Relaxed structures: TaW3O8

Biaxial strain was applied to TaW3O8 in the (100) plane. Positive strain is tensile. Indices refer to the conventional cell of the ordered crystal (Pmmm). On the tetragonal axes of the simpler crystal in which W and Ta aren't told apart, (100) is of the type {001}. The atoms and the rest of the lattice relaxed, so that the only stress is the imposed one.

TaW3O8 (Pmmm), -0.75% biaxial strain in the (100) plane, relaxed in PBE (GPAW):
{"group": "Pmmm", "cell": {"a": 2.763, "b": 7.007, "c": 7.025}, "sites": [["O", "2m", 0, 0.2816, 0], ["O", "2n", 0, 0.2181, 0.5], ["O", "2s", 0.5, 0, 0.2166], ["O", "2t", 0.5, 0.5, 0.2856], ["Ta", "1f", 0.5, 0.5, 0], ["W", "1a", 0, 0, 0], ["W", "1d", 0.5, 0, 0.5], ["W", "1g", 0, 0.5, 0.5]]}

TaW3O8 (Pmmm), -1.5% biaxial strain in the (100) plane, relaxed in PBE (GPAW):
{"group": "Pmmm", "cell": {"a": 2.782, "b": 6.954, "c": 6.971}, "sites": [["O", "2m", 0, 0.2827, 0], ["O", "2n", 0, 0.2174, 0.5], ["O", "2s", 0.5, 0, 0.216], ["O", "2t", 0.5, 0.5, 0.2862], ["Ta", "1f", 0.5, 0.5, 0], ["W", "1a", 0, 0, 0], ["W", "1d", 0.5, 0, 0.5], ["W", "1g", 0, 0.5, 0.5]]}

TaW3O8 (Pmmm), -2.25% biaxial strain in the (100) plane, relaxed in PBE (GPAW):
{"group": "Pmmm", "cell": {"a": 2.804, "b": 6.901, "c": 6.918}, "sites": [["O", "2m", 0, 0.284, 0], ["O", "2n", 0, 0.2165, 0.5], ["O", "2s", 0.5, 0, 0.2151], ["O", "2t", 0.5, 0.5, 0.287], ["Ta", "1f", 0.5, 0.5, 0], ["W", "1a", 0, 0, 0], ["W", "1d", 0.5, 0, 0.5], ["W", "1g", 0, 0.5, 0.5]]}

TaW3O8 (Pmmm), -2.25% biaxial strain in the (100) plane, other dimensions held, relaxed in PBE (GPAW):
{"group": "Pmmm", "cell": {"a": 2.748, "b": 6.901, "c": 6.918}, "sites": [["O", "2m", 0, 0.2818, 0], ["O", "2n", 0, 0.2179, 0.5], ["O", "2s", 0.5, 0, 0.2166], ["O", "2t", 0.5, 0.5, 0.2856], ["Ta", "1f", 0.5, 0.5, 0], ["W", "1a", 0, 0, 0], ["W", "1d", 0.5, 0, 0.5], ["W", "1g", 0, 0.5, 0.5]]}
